Relaxed structures: VW3N4

Films of VW3N4 with (100) faces were cut to different thicknesses. Each has the bulk's composition, and bare surfaces. Indices refer to the conventional cell of the ordered crystal (Imm2). On the hexagonal axes of the simpler crystal in which V and W aren't told apart, (100) is of the type {11-20}. The in-plane lattice was held at the bulk's, and all atoms relaxed.

VW3N4 (Imm2), relaxed in PBEsol:
{"group": "Imm2", "cell": {"a": 2.827, "b": 11.197, "c": 4.885}, "sites": [["N", "4d", 0, 0.1231, 0.6645], ["N", "4d", 0, 0.3769, 0.6694], ["V", "2b", 0, 0.5, 0.999], ["W", "2a", 0, 0, 0.9996], ["W", "4d", 0, 0.2525, 0.0002]]}

VW3N4 (Imm2), relaxed in r2SCAN+SOC:
{"group": "Imm2", "cell": {"a": 2.84, "b": 11.246, "c": 4.908}, "sites": [["N", "4d", 0, 0.1237, 0.6652], ["N", "4d", 0, 0.3768, 0.6689], ["V", "2b", 0, 0.5, 0.9982], ["W", "2a", 0, 0, 0.9999], ["W", "4d", 0, 0.2526, 0.0002]]}

The (100) surface of VW3N4 (Imm2), 4.2 Å film, relaxed in r2SCAN:
24
Lattice="4.9073 0 0 0 11.2477 0 0 0 15.8271" pbc="T T F"
N 4.021 1.403 6.583
N 4.066 4.217 6.577
W 2.601 5.624 6.638
N 4.066 7.031 6.577
N 4.021 9.845 6.583
V 2.547 0 6.736
W 2.554 2.817 6.661
W 2.554 8.431 6.661
W 4.809 0 7.914
N 1.548 1.365 7.914
W 4.896 2.834 7.914
N 1.551 4.277 7.914
V 4.854 5.624 7.914
N 1.551 6.971 7.914
W 4.896 8.414 7.914
N 1.548 9.883 7.914
V 2.547 0 9.091
N 4.021 1.403 9.244
W 2.554 2.817 9.166
N 4.066 4.217 9.25
W 2.601 5.624 9.189
N 4.066 7.031 9.25
W 2.554 8.431 9.166
N 4.021 9.845 9.244

The (100) surface of VW3N4 (Imm2), 4.2 Å film, relaxed in PBEsol:
24
Lattice="4.8854 0 0 0 11.1973 0 0 0 15.8271" pbc="T T F"
N 3.998 1.394 6.589
N 4.047 4.199 6.586
W 2.585 5.599 6.642
N 4.047 6.999 6.586
N 3.998 9.804 6.589
V 2.536 0 6.731
W 2.543 2.801 6.659
W 2.543 8.396 6.659
W 4.793 0 7.914
N 1.554 1.357 7.914
W 4.873 2.819 7.914
N 1.546 4.249 7.914
V 4.835 5.599 7.914
N 1.546 6.948 7.914
W 4.873 8.378 7.914
N 1.554 9.84 7.914
V 2.536 0 9.096
N 3.998 1.394 9.238
W 2.543 2.801 9.168
N 4.047 4.199 9.241
W 2.585 5.599 9.185
N 4.047 6.999 9.241
W 2.543 8.396 9.168
N 3.998 9.804 9.238

The (100) surface of VW3N4 (Imm2), 5.7 Å film, relaxed in r2SCAN:
32
Lattice="4.9073 0 0 0 11.2477 0 0 0 17.2407" pbc="T T F"
N 3.986 1.406 6.569
W 2.555 2.822 6.648
N 4.027 4.235 6.597
N 4.027 7.013 6.597
W 2.555 8.426 6.648
N 3.986 9.842 6.569
V 2.557 0 6.688
W 2.58 5.624 6.67
W 4.886 0 7.815
W 0.009 2.835 7.838
W 0.009 8.413 7.838
N 1.619 1.396 7.877
N 1.607 4.245 7.923
V 4.901 5.624 7.921
N 1.607 7.002 7.923
N 1.619 9.852 7.877
V 2.448 0 9.32
N 4.061 1.378 9.318
N 4.061 9.869 9.318
W 2.463 2.789 9.403
N 4.073 4.228 9.364
W 2.432 5.624 9.425
N 4.073 7.02 9.364
W 2.463 8.459 9.403
W 0.126 0 10.571
N 1.573 1.389 10.643
W 0.101 2.802 10.592
V 0.103 5.624 10.552
W 0.101 8.446 10.592
N 1.573 9.859 10.643
N 1.533 4.218 10.672
N 1.533 7.03 10.672

The (100) surface of VW3N4 (Imm2), 5.7 Å film, relaxed in PBEsol:
32
Lattice="4.8854 0 0 0 11.1973 0 0 0 17.2407" pbc="T T F"
N 3.97 1.395 6.582
N 4.009 4.216 6.604
N 4.009 6.982 6.604
N 3.97 9.802 6.582
V 2.548 0 6.709
W 2.54 2.802 6.656
W 2.564 5.599 6.672
W 2.54 8.395 6.656
W 4.866 0 7.829
W 0.008 2.82 7.845
W 0.008 8.377 7.845
N 1.618 1.381 7.891
N 1.597 4.226 7.921
V 4.878 5.599 7.913
N 1.597 6.972 7.921
N 1.618 9.816 7.891
V 2.435 0 9.328
N 4.04 1.373 9.319
N 4.061 4.217 9.349
N 4.061 6.98 9.349
N 4.04 9.824 9.319
W 2.45 2.778 9.396
W 2.423 5.599 9.412
W 2.45 8.419 9.396
V 0.106 5.599 10.532
W 0.121 0 10.569
N 1.566 1.383 10.636
W 0.098 2.796 10.584
W 0.098 8.401 10.584
N 1.566 9.814 10.636
N 1.528 4.203 10.658
N 1.528 6.994 10.658

The (100) surface of VW3N4 (Imm2), 7.1 Å film, relaxed in r2SCAN:
40
Lattice="4.9073 0 0 0 11.2477 0 0 0 18.6542" pbc="T T F"
N 4.01 1.405 6.591
W 2.551 2.799 6.601
N 4.048 4.226 6.578
W 2.59 5.624 6.603
N 4.048 7.021 6.578
W 2.551 8.449 6.601
N 4.01 9.843 6.591
V 2.539 0 6.67
W 0.004 2.838 7.849
W 0.004 8.41 7.849
W 4.876 0 7.856
N 1.614 1.402 7.9
N 1.61 4.238 7.899
V 0.002 5.624 7.886
N 1.61 7.01 7.899
N 1.614 9.846 7.9
V 2.424 0 9.327
N 4.075 1.395 9.327
W 2.427 2.792 9.327
N 4.093 4.219 9.327
W 2.441 5.624 9.327
N 4.093 7.029 9.327
W 2.427 8.456 9.327
N 4.075 9.852 9.327
W 4.876 0 10.798
N 1.614 1.402 10.754
W 0.004 2.838 10.806
N 1.61 4.238 10.755
V 0.002 5.624 10.768
N 1.61 7.01 10.755
W 0.004 8.41 10.806
N 1.614 9.846 10.754
V 2.539 0 11.984
N 4.01 1.405 12.063
W 2.551 2.799 12.053
N 4.048 4.226 12.076
W 2.59 5.624 12.052
N 4.048 7.021 12.076
W 2.551 8.449 12.053
N 4.01 9.843 12.063

The (100) surface of VW3N4 (Imm2), 7.1 Å film, relaxed in PBEsol:
40
Lattice="4.8854 0 0 0 11.1973 0 0 0 18.6542" pbc="T T F"
N 3.985 1.394 6.603
W 2.539 2.789 6.618
N 4.027 4.209 6.595
W 2.575 5.599 6.619
N 4.027 6.989 6.595
W 2.539 8.408 6.618
N 3.985 9.803 6.603
V 2.537 0 6.696
W 4.857 0 7.862
N 1.612 1.386 7.909
W 0.003 2.824 7.86
N 1.597 4.222 7.905
V 4.88 5.599 7.896
N 1.597 6.975 7.905
W 0.003 8.374 7.86
N 1.612 9.811 7.909
V 2.422 0 9.327
N 4.061 1.386 9.327
W 2.425 2.778 9.327
N 4.082 4.209 9.327
W 2.431 5.599 9.327
N 4.082 6.988 9.327
W 2.425 8.42 9.327
N 4.061 9.812 9.327
N 1.612 1.386 10.745
N 1.597 4.222 10.75
N 1.597 6.975 10.75
N 1.612 9.811 10.745
W 4.857 0 10.792
W 0.003 2.824 10.794
V 4.88 5.599 10.758
W 0.003 8.374 10.794
V 2.537 0 11.958
W 2.539 2.789 12.037
W 2.575 5.599 12.035
W 2.539 8.408 12.037
N 3.985 1.394 12.051
N 4.027 4.209 12.059
N 4.027 6.989 12.059
N 3.985 9.803 12.051

The (100) surface of VW3N4 (Imm2), 7.1 Å film, relaxed in r2SCAN+SOC:
40
Lattice="4.9083 0 0 0 11.2461 0 0 0 18.6542" pbc="T T F"
N 4.009 1.403 6.592
W 2.551 2.798 6.601
N 4.047 4.225 6.578
W 2.59 5.623 6.603
N 4.047 7.021 6.578
W 2.551 8.448 6.601
N 4.009 9.843 6.592
V 2.541 0 6.671
W 0.004 2.837 7.85
W 0.004 8.41 7.85
W 4.878 0 7.857
N 1.616 1.399 7.901
N 1.612 4.237 7.9
V 0.001 5.623 7.888
N 1.612 7.009 7.9
N 1.616 9.847 7.901
V 2.424 0 9.327
N 4.076 1.395 9.327
W 2.428 2.792 9.327
N 4.096 4.22 9.327
W 2.442 5.623 9.327
N 4.096 7.026 9.327
W 2.428 8.454 9.327
N 4.076 9.851 9.327
W 4.878 0 10.797
N 1.616 1.399 10.753
W 0.004 2.837 10.804
N 1.612 4.237 10.754
V 0.001 5.623 10.766
N 1.612 7.009 10.754
W 0.004 8.41 10.804
N 1.616 9.847 10.753
V 2.541 0 11.983
N 4.009 1.403 12.062
W 2.551 2.798 12.054
N 4.047 4.225 12.076
W 2.59 5.623 12.052
N 4.047 7.021 12.076
W 2.551 8.448 12.054
N 4.009 9.843 12.062
